Relaxed structures: Y2Sc3In3N8

In Y2Sc3In3N8, a fraction x of the In atoms was replaced by Al. Every composition used one cell of 16 atoms with 3 of these sites, and the atoms and the lattice relaxed.

Y2Sc3In3N8 (Pmm2), relaxed in r2SCAN:
{"group": "Pmm2", "cell": {"a": 3.293, "b": 4.703, "c": 13.11}, "sites": [["In", "1a", 0, 0, 0.2427], ["In", "1d", 0.5, 0.5, 0.6303], ["In", "1d", 0.5, 0.5, 0.878], ["N", "1b", 0, 0.5, 0.004], ["N", "1b", 0, 0.5, 0.2374], ["N", "1b", 0, 0.5, 0.5007], ["N", "1b", 0, 0.5, 0.7546], ["N", "1c", 0.5, 0, 0.1145], ["N", "1c", 0.5, 0, 0.3729], ["N", "1c", 0.5, 0, 0.6381], ["N", "1c", 0.5, 0, 0.8773], ["Sc", "1a", 0, 0, 0.7576], ["Sc", "1a", 0, 0, 0.9998], ["Sc", "1d", 0.5, 0.5, 0.1176], ["Y", "1a", 0, 0, 0.5068], ["Y", "1d", 0.5, 0.5, 0.3677]]}

Y2Sc3AlIn2N8 (Pmm2), relaxed in r2SCAN:
{"group": "Pmm2", "cell": {"a": 3.227, "b": 4.657, "c": 12.97}, "sites": [["Al", "1d", 0.5, 0.5, 0.8776], ["In", "1a", 0, 0, 0.2397], ["In", "1d", 0.5, 0.5, 0.6367], ["N", "1b", 0, 0.5, 0.233], ["N", "1b", 0, 0.5, 0.5042], ["N", "1b", 0, 0.5, 0.7726], ["N", "1b", 0, 0.5, 0.9895], ["N", "1c", 0.5, 0, 0.1119], ["N", "1c", 0.5, 0, 0.3725], ["N", "1c", 0.5, 0, 0.6413], ["N", "1c", 0.5, 0, 0.8776], ["Sc", "1a", 0, 0, 0.7629], ["Sc", "1a", 0, 0, 0.9946], ["Sc", "1d", 0.5, 0.5, 0.1111], ["Y", "1a", 0, 0, 0.5086], ["Y", "1d", 0.5, 0.5, 0.3663]]}

Y2Sc3Al3N8 (Pmm2), unstable to distortion according to a learned potential, relaxed in r2SCAN:
{"group": "Pmm2", "cell": {"a": 3.112, "b": 4.585, "c": 12.555}, "sites": [["Al", "1a", 0, 0, 0.2401], ["Al", "1d", 0.5, 0.5, 0.6364], ["Al", "1d", 0.5, 0.5, 0.8745], ["N", "1b", 0, 0.5, 0.2359], ["N", "1b", 0, 0.5, 0.522], ["N", "1b", 0, 0.5, 0.7562], ["N", "1b", 0, 0.5, 0.9867], ["N", "1c", 0.5, 0, 0.1277], ["N", "1c", 0.5, 0, 0.3556], ["N", "1c", 0.5, 0, 0.6384], ["N", "1c", 0.5, 0, 0.8789], ["Sc", "1a", 0, 0, 0.7582], ["Sc", "1a", 0, 0, 0.9982], ["Sc", "1d", 0.5, 0.5, 0.1159], ["Y", "1a", 0, 0, 0.508], ["Y", "1d", 0.5, 0.5, 0.3675]]}
